Crystal record: Ag5CuSn2 (Pmm2)

The starting structure is that of Ag3Sn (Pmmn), with 1/6 of the Ag replaced by Cu in one ordered arrangement.

How was it computed?
PBE: plane-wave DFT (GPAW), gave the structure
MACE-MPA-0: machine-learned potential, relaxed for itself

Computing times, on virtual CPUs of a shared server
Method | k-points | One run
PBE (GPAW) | 8×6×7 | 2.4 min on 8 CPUs
MACE-MPA-0 | n/a | under 1 s on 1 CPU
One run is the wall time to compute the 8-atom cell from scratch, at fixed geometry with those k-points, plus any analysis of its bands, orbitals and charges, which differs between methods.

The density of states is a broadened average over interpolated bands, and can be 20% or more from the value at the Fermi level itself. The k-mesh alone can make changes of about 3% in the density of states, so its trend here is hardly resolved.

Where are the atoms?
The crystal is orthorhombic (Pmm2). Its primitive cell in extended XYZ format, in Å:
8
Lattice="0 4.8139 0 5.9466 0 0 0 0 -5.2094" pbc="T T T"
Cu 2.973 0 -1.718
Ag 0 2.407 -3.53
Ag 1.527 0 -4.38
Ag 1.513 2.407 -0.853
Ag 4.42 0 -4.38
Ag 4.433 2.407 -0.853
Sn 0 0 -1.736
Sn 2.973 2.407 -3.387

What is known of its stability?
At 0 K, MACE-MPA-0 finds no imaginary vibration in a supercell of 64 atoms.

What does the calculation predict?
Formation energy (eV/atom): PBE gives 0.011, MACE-MPA-0 gives 0.015
Volume per atom (Å³): PBE gives 18.64, MACE-MPA-0 gives 18.63
Bulk modulus (GPa): MACE-MPA-0 gives 68
Density of states at E_F (states/eV per atom): PBE gives 0.29

It has no band gap in PBE.